Trigonal Hg5S2Se3 from first principles

Hg5S2Se3 was derived from Cd5S2Se3 (R3m; itself made from CdSe by substitution) by replacing Cd by Hg.

Our DFT code relaxed the cell in r2SCAN, with our DFT code's soft PAW datasets, plane waves to 500 eV, Gaussian smearing of 0.02 eV. A copy was also relaxed with PBEsol (our DFT code).

Computing times, on virtual CPUs of a shared AMD EPYC server
Method | k-points | One run
r2SCAN (our DFT code) | 7×7×7 | 3 min on 1 CPU
PBEsol (our DFT code) | 7×7×7 | 2.5 min on 1 CPU
TASK (VASP) | 7×7×7 | not given
HSE06 (our DFT code) | 4×4×4 | 66 s on 4 CPUs
M08-HX (VASP) | 4×4×4 | not given
One run is the wall time to compute the 10-atom cell from scratch, at fixed geometry with those k-points, plus any analysis of its bands, orbitals and charges, which differs between methods.

The formation energy's elemental references include the S8 molecule. For the thermal conductivity, force constants were fitted to randomly displaced supercells, with k-meshes of their own, for the phonons' Boltzmann equation with three-phonon, four-phonon and isotope scattering. The crystal is perfect, ordered and at its 0 K volume, and conduction and scattering by electrons are left out. With PBEsol, half of about 90 measured crystals came within a fifth and nine in ten within a factor of 1.7, not counting the softest and most anharmonic, for which no value is given. Heat that tunnels between modes is added, by Wigner's formula. Where a gap was too narrow for Born charges, long-range dipole forces are left out, which in tests changed a value by up to about 10%. Where vibrations are sensitive to thermal motion, as here, PBEsol has typically come out a sixth too low. A random alloy can conduct several times less than an ordered one, and tens of times less if its masses differ widely.

The crystal is trigonal, R3m (No. 160, hexagonal axes), with a = 4.298 Å, c = 52.729 Å. Its sites are S 3a (0, 0, 0.5512), 3a (0, 0, 0.9481); Se 3a (0, 0, 0.3483), 3a (0, 0, 0.7503), 3a (0, 0, 0.1524); Hg 3a (0, 0, 0.9967), 3a (0, 0, 0.3988), 3a (0, 0, 0.8009), 3a (0, 0, 0.2032), 3a (0, 0, 0.6001).

Property | Method and value
Formation energy (eV/atom) | r2SCAN gives −0.237, PBEsol gives −0.198
Volume per atom (Å³) | r2SCAN gives 28.11, PBEsol gives 27.41
Mean lattice thermal conductivity at 300 K (W/(m K)) | PBEsol gives 0.8
Bulk modulus (GPa) | PBEsol gives 54

It has no band gap in r2SCAN. In VASP, PBEsol gives a mean lattice thermal conductivity at 300 K of 0.9 W/(m K) (while in our DFT code it gives 0.8 W/(m K)). M08-HX typically makes a semiconductor's gap 2.1 eV too wide. The hybrid M08-HX in the program VASP disagrees on the band gap, giving 2.18 eV. Local-orbital BLYP+D3 in the program SIESTA disagrees on the formation energy, giving −0.382 eV/atom.

At 0 K, r2SCAN finds no imaginary vibration at the zone centre.